Crystal record: Y2ZrO3 (P-3m1)

This crystal was derived from Y2ZrN3 (P-3m1) by replacing N by O.

Method
We optimised the atoms and lattice with plane-wave r2SCAN in VASP, keeping the symmetry. We then ran the hybrid HSE06 (VASP) and RPA@r2SCAN (VASP) on the result. For comparison we relaxed it with PBEsol (Quantum ESPRESSO).

Computing times, on virtual CPUs of a shared Intel Xeon server
Method | k-points | One run
r2SCAN (VASP) | 13×13×5 | not given
r2SCAN (GPAW) | 13×13×5 | 4.2 min on 8 CPUs
PBEsol (Quantum ESPRESSO) | 13×13×5 | not given
LAK (VASP) | 13×13×5 | not given
mBEEF (VASP) | 13×13×5 | not given
HSE06 (VASP) | 10×10×4 | not given
RPA@r2SCAN (VASP) | n/a | not given
One run is the wall time to compute the 6-atom cell from scratch, at fixed geometry with those k-points, plus any analysis of its bands, orbitals and charges, which differs between methods. HSE06 (VASP) takes its exact exchange from every second k-point along each axis. The RPA's time for a cell covers about twenty starts of its program, on the primitive cell and several k-meshes, which count as one run.

A machine-learned potential finds that this structure, once disturbed, distorts and gains at least 24 meV per atom. The RPA's numerical error is about 5 meV per atom in a crystal with a clear gap and 15 in one without, or at times three times that, so it doesn't resolve smaller differences. HSE06 tends to make a metal's bands too wide and its moments too large, so a GGA is often nearer to measurement. The density of states is a broadened average over interpolated bands, and can be 20% or more from the value at the Fermi level itself.

Structure
The crystal is trigonal (P-3m1). Its primitive cell in extended XYZ format, in Å:
6
Lattice="3.3614 0 0 -1.6807 2.9111 0 0 0 8.0746" pbc="T T T"
O 0 0 4.037
O 0 1.941 6.784
O 1.681 0.97 1.291
Y 0 1.941 2.606
Y 1.681 0.97 5.469
Zr 0 0 0

Properties
Method | Formation energy (eV/atom) | Volume per atom (Å³) | Density of states at E_F (states/eV per atom)
r2SCAN | −2.863 | 13.17 | 0.38
HSE06 | n/a | n/a | 0.29
PBEsol | −2.791 | 12.81 | 0.41
RPA@r2SCAN | −2.811 | n/a | n/a

It has no band gap in r2SCAN, and the states at the Fermi level are mainly Y d and Zr d. It has none in HSE06 either.

Stability
At 0 K, the machine-learned potential MACE-MPA-0 finds it unstable, with imaginary vibration in a supercell of 24 atoms (down to 129i cm⁻¹).